Cubic Cu4Si from first principles

This crystal was modelled from Au4Si (Im-3m) by replacing Au by Cu.

Method
We optimised the atoms and lattice with plane-wave r2SCAN in our DFT code, keeping the symmetry. For comparison we relaxed it with the hybrid HSE06 (our DFT code), PBEsol (our DFT code) and the machine-learned potential PET-MAD-S 1.6.

Computing times, on virtual CPUs of a shared AMD EPYC server
Method | k-points | One run
r2SCAN (our DFT code) | 10×10×10 | 26 s on 1 CPU
r2SCAN (VASP) | 10×10×10 | not given
PBEsol (our DFT code) | 10×10×10 | 14 s on 1 CPU
r2SCAN+SOC (our DFT code) | 10×10×10 | 2.1 min on 2 CPUs
HISS (our DFT code) | 10×10×10 | 39 s on 8 CPUs
HSE06 (our DFT code) | 10×10×10 | 36 s on 8 CPUs
PET-MAD-S 1.6 | n/a | under 1 s on 1 CPU
One run is the wall time to compute the 5-atom cell from scratch, at fixed geometry with those k-points, plus any analysis of its bands, orbitals and charges, which differs between methods.

A machine-learned potential finds that this structure, once disturbed, distorts and gains at least 266 meV per atom. HSE06 tends to make a metal's bands too wide and its moments too large, so a GGA is often nearer to measurement. The density of states is a broadened average over interpolated bands, and can be 20% or more from the value at the Fermi level itself.

Properties
Property | Method and value
Formation energy (eV/atom) | r2SCAN gives 0.249, HSE06 gives 0.182, PBEsol gives 0.270, PET-MAD-S 1.6 gives 0.327
Volume per atom (Å³) | r2SCAN gives 14.78, HSE06 gives 15.44, PBEsol gives 14.54, PET-MAD-S 1.6 gives 14.81
Bulk modulus (GPa) | PBEsol gives 111, PET-MAD-S 1.6 gives 106
Density of states at E_F (states/eV per atom) | r2SCAN gives 0.24, HSE06 gives 0.14, PBEsol gives 0.26
Shear modulus (GPa) | PBEsol gives 42, PET-MAD-S 1.6 gives 38
Debye temperature from elasticity (K) | PBEsol gives 347, PET-MAD-S 1.6 gives 335

It has no band gap in r2SCAN. It has none in HISS or HSE06 either.

Stability
At 0 K, PBEsol finds it unstable, with imaginary vibration at the zone centre (down to 89i cm⁻¹). In r2SCAN it is unstable against its elements.

Structure
data_Cu4Si
_symmetry_space_group_name_H-M 'Im-3m'
_symmetry_Int_Tables_number 229
_cell_length_a 5.287
_cell_length_b 5.287
_cell_length_c 5.287
_cell_angle_alpha 90
_cell_angle_beta 90
_cell_angle_gamma 90
loop_
_atom_site_label
_atom_site_fract_x
_atom_site_fract_y
_atom_site_fract_z
Si1 0 0 0
Cu1 0.25 0.25 0.25